Relaxed structures: GaAlPSb

The amount of Cd in GaAlPSb was varied, by putting it in place of one Al atom in cells of 36 and 16 atoms. In each cell the atoms and the lattice relaxed.

GaAlPSb (P3m1), relaxed in r2SCAN+D3(BJ) (GPAW):
{"group": "P3m1", "cell": {"a": 4.084, "c": 6.758}, "sites": [["Al", "1a", 0, 0, 0.5242], ["Ga", "1c", "2/3", "1/3", 0.9812], ["P", "1a", 0, 0, 0.8747], ["Sb", "1c", "2/3", "1/3", 0.3701]]}

Cd substituting for Al in GaAlPSb (P3m1), 11.1% Cd, spin-polarized, relaxed in PBEsol (VASP):
{"group": "R3m", "cell": {"a": 12.22, "c": 20.544}, "sites": [["Al", "3a", 0, 0, 0.1586], ["Al", "3a", 0, 0, 0.4904], ["Al", "18c", 0.0026, 0.3358, 0.4906], ["Cd", "3a", 0, 0, 0.8197], ["Ga", "9b", 0.2211, 0.1105, 0.671], ["Ga", "9b", 0.2214, 0.4429, 0.676], ["Ga", "9b", 0.2218, 0.4436, 0.0077], ["P", "3a", 0, 0, 0.0428], ["P", "3a", 0, 0, 0.3744], ["P", "3a", 0, 0, 0.6999], ["P", "18c", 0.0021, 0.3343, 0.3751], ["Sb", "9b", 0.2201, 0.4402, 0.5482], ["Sb", "9b", 0.2213, 0.4427, 0.2088], ["Sb", "9b", 0.2217, 0.4434, 0.878]]}

Cd substituting for Al in GaAlPSb (P3m1), 25% Cd, relaxed in PBEsol (VASP):
16
Lattice="-4.0369 -0.0035 -6.9543 4.0369 -0.0035 -6.9543 4.0369 -7.0194 -0.0039" pbc="T T T"
Sb 0 -2.405 -11.49
Sb 2.02 -5.818 -11.409
Al 1.988 -3.508 -10.23
Cd 0 -0.073 -10.113
P 1.993 -3.512 -7.848
P 0 -0.019 -7.665
Ga 4.037 -2.353 -7.183
Ga 2.027 -5.845 -7.091
Ga 6.047 -5.845 -7.091
Ga 0 -2.342 -7.032
Sb 2.017 -5.814 -4.454
Sb 0 -2.345 -4.364
Al 4.037 -6.989 -3.301
Al 2.049 -3.505 -3.275
P 4.037 -7.006 -0.902
P 2.044 -3.509 -0.893

Cd substituting for Al in GaAlPSb (P3m1), 25% Cd, relaxed in r2SCAN+D3(BJ) (GPAW):
16
Lattice="-4.0428 -0.0042 -6.9313 4.0428 -0.0042 -6.9313 4.0428 -7.0242 -0.0045" pbc="T T T"
Sb 2.003 -5.819 -11.366
Sb 0 -2.413 -11.437
Al 1.998 -3.511 -10.207
Cd 0 -0.058 -10.097
P 1.998 -3.515 -7.832
P 0 -0.019 -7.648
Ga 2.03 -5.85 -7.059
Ga 6.055 -5.85 -7.059
Ga 4.043 -2.358 -7.138
Ga 0 -2.344 -7.006
Sb 2.039 -5.815 -4.434
Sb 0 -2.35 -4.349
Al 4.043 -7.006 -3.294
Al 2.045 -3.507 -3.275
P 4.043 -7.014 -0.902
P 2.045 -3.51 -0.901
